CuTaSn (P63/mmc)

This crystal was derived from CuTiSn (P63mc) by replacing Ti by Ta.

Method
Our DFT code relaxed the cell in r2SCAN, with our DFT code's soft PAW datasets, plane waves to 500 eV, Gaussian smearing of 0.1 eV. A copy was also relaxed with PBEsol (our DFT code).

Computing times, on virtual CPUs of a shared AMD EPYC server
Method | k-points | One run
r2SCAN (our DFT code) | 11×11×7 | 30 s on 1 CPU
PBEsol (our DFT code) | 11×11×7 | 37 s on 1 CPU
TM (VASP) | 11×11×7 | not given
SCAN (VASP) | 11×11×7 | not given
HSE06 (our DFT code) | 9×9×6 | 56 s on 6 CPUs
HISS (our DFT code) | 9×9×6 | 50 s on 6 CPUs
One run is the wall time to compute the 6-atom cell from scratch, at fixed geometry with those k-points, plus any analysis of its bands, orbitals and charges, which differs between methods.

The plasma energy is the unscreened one, from the bands' slopes on the Fermi surface, which was sampled on a fine grid of its own, and not on the k-mesh. It is not the plasmon's energy, which is shifted by transitions between bands. Among metals that have been measured, Drude fits to optical data mostly come within 10% of such values for simple and noble metals. They are up to about 40% lower for transition metals and their compounds, and lower still for strongly correlated ones. The mean over directions is a root mean square. Spin-orbit coupling can matter with Ta: in tests on metals with 5d elements, it lowered the plasma energy by 5% typically and 17% at most. The product ρλ of resistivity and mean free path follows from the Fermi surface alone, which was sampled on a fine grid of its own, and not on the k-mesh. It assumes one mean free path λ for all electrons, and gives neither ρ nor λ by itself. The smaller it is, the less resistivity a thin film's or wire's surfaces add. As a guide to real films it is rough: among metals that have been measured, fits to resistivity against thickness match it for some, and are larger for most, at times tenfold. The mean over directions is a harmonic one. Spin-orbit coupling can matter with Ta: in tests on W and Pt, it raised ρλ by 10 to 25%.

Structure
Hexagonal, P63/mmc (No. 194), with a = 4.511 Å, c = 5.725 Å
Ta 2a (0, 0, 0)
Cu 2d (2/3, 1/3, 1/4)
Sn 2c (1/3, 2/3, 1/4)

Stability
At 0 K, PBEsol finds an imaginary vibration in a supercell of 192 atoms, which may only come from too few k-points, though PBEsol in the program VASP finds no imaginary vibration at the zone centre. In r2SCAN it is unstable against its elements.

Properties
Property | r2SCAN | PBEsol
Formation energy (eV/atom) | 0.159 | 0.093
Volume per atom (Å³) | 16.82 | 16.54
Drude plasma energy (mean over directions), in eV | 3.85 | 3.89
Resistivity times mean free path, ρλ (mean over directions), in 10⁻¹⁶ Ω m² | 13.1 | 12.5

It has no band gap in r2SCAN, and the states at the Fermi level are mainly Ta d. It has none in HSE06 or HISS either.